Relaxed structures: Ga3PAs2

One point defect at a time was put into strained Ga3PAs2: P-on-As antisite (site 1 of 2); O interstitial. The perfect cell has 24 atoms. Its lattice was held, and the atoms relaxed.

Ga3PAs2 (P3m1), under -0.75% of biaxial strain in the (0001) plane ({111} on the underlying cubic axes), relaxed in PBE:
{"group": "P3m1", "cell": {"a": 3.975, "c": 9.841}, "sites": [["As", "1a", 0, 0, 0.2525], ["As", "1c", "2/3", "1/3", 0.9129], ["Ga", "1a", 0, 0, 0.0006], ["Ga", "1b", "1/3", "2/3", 0.3405], ["Ga", "1c", "2/3", "1/3", 0.6604], ["P", "1b", "1/3", "2/3", 0.583]]}

A neutral P-on-As antisite (site 1 of 2) in Ga3PAs2 (P3m1), under -0.75% of biaxial strain in the (0001) plane ({111} on the underlying cubic axes), 24-atom cell, relaxed in PBE:
{"group": "P3m1", "cell": {"a": 7.951, "c": 9.841}, "sites": [["As", "1c", "2/3", "1/3", 0.9111], ["As", "3d", 0.1656, 0.3312, 0.9146], ["As", "3d", 0.5001, 0.0002, 0.2523], ["Ga", "1a", 0, 0, 0.0087], ["Ga", "1b", "1/3", "2/3", 0.3408], ["Ga", "1c", "2/3", "1/3", 0.6575], ["Ga", "3d", 0.0002, 0.5001, 0.0002], ["Ga", "3d", 0.1661, 0.3322, 0.6614], ["Ga", "3d", 0.3264, 0.1632, 0.3381], ["P", "1a", 0, 0, 0.2535], ["P", "1b", "1/3", "2/3", 0.5845], ["P", "3d", 0.3319, 0.166, 0.5813]]}

A neutral O interstitial in Ga3PAs2 (P3m1), under -0.75% of biaxial strain in the (0001) plane ({111} on the underlying cubic axes), 24-atom cell, relaxed in PBE:
25
Lattice="-3.9754 6.8855 0 -3.9754 -6.8855 0 0 0 9.8408" pbc="T T T"
Ga -1.947 -3.362 0.038
Ga -3.947 0.081 0.042
Ga -5.879 -3.34 0.088
As -0.109 -0.025 2.425
As -5.922 -3.374 2.545
As -2.007 -3.42 2.506
As -4.007 0.079 2.528
Ga -6.109 1.132 3.258
Ga -3.951 -2.213 3.398
Ga -1.998 1.216 3.391
Ga -3.983 4.585 3.363
P -6.134 0.959 5.618
P -4.062 4.559 5.749
P -3.978 -2.194 5.772
P -1.702 1.222 5.761
O -4.579 1.126 5.948
Ga -3.785 -4.464 6.543
Ga -6.095 -1.229 6.511
Ga -2.003 -1.05 6.532
Ga -3.515 2.461 6.67
As -3.917 -4.518 9.018
As -5.935 -1.073 8.991
As -1.989 -1.083 8.989
As -3.883 2.401 9.093
Ga -3.972 -6.839 9.814
